Orthorhombic FePtAuNi from first principles

This crystal was derived from FePtPdNi (Pmmm; itself made from Ni3Fe by substitution) by replacing Pd by Au.

PBE: plane-wave DFT (VASP), gave the structure
SevenNet-0: machine-learned potential, relaxed for itself
r2SCAN: meta-GGA DFT (VASP), at the PBE geometry

Computing times, on virtual CPUs of a shared server
Method | k-points | One run
PBE (VASP) | 10×11×10 | 3.2 min on 2 CPUs
r2SCAN (VASP) | 10×11×10 | 7.2 min on 8 CPUs
SevenNet-0 | n/a | under 1 s on 1 CPU
One run is the wall time to compute the 4-atom cell from scratch, at fixed geometry with those k-points, plus any analysis of its bands, orbitals and charges, which differs between methods.

The density of states is a broadened average over interpolated bands, and can be 20% or more from the value at the Fermi level itself. The Fermi velocity is from interpolated bands, which at times puts it 10 to 20% too low. Bulk FePtAuNi was computed with parallel spins. At its relaxed geometry under PBE, the lower of two antiparallel starts ends about 15 meV per magnetic atom lower, so the moment, gap and stability given are not the ground state's.

{"space_group": "Pmmm (No. 47)", "abc_angstrom": [3.741, 3.823, 3.997], "angles": [90, 90, 90], "sites": [["Fe", "1a", 0, 0, 0], ["Ni", "1g", 0, 0.5, 0.5], ["Au", "1d", 0.5, 0, 0.5], ["Pt", "1f", 0.5, 0.5, 0]]}

Property | Method and value
Formation energy (eV/atom) | PBE gives −0.033, SevenNet-0 gives −0.020
Spin moment per atom (μB) | PBE gives 1.06, r2SCAN gives 1.13
Volume per atom (Å³) | PBE gives 14.29, SevenNet-0 gives 14.15
Bulk modulus (GPa) | SevenNet-0 gives 183
Density of states at E_F (states/eV per atom) | PBE gives 0.96, r2SCAN gives 0.65
Mean Fermi velocity (10⁵ m/s) | PBE gives 2.7, r2SCAN gives 3.2

It has no band gap in PBE, and the states at the Fermi level are mainly Fe d and Ni d.

At 0 K, SevenNet-0 finds it unstable, with imaginary vibration in a supercell of 32 atoms (down to 34i cm⁻¹).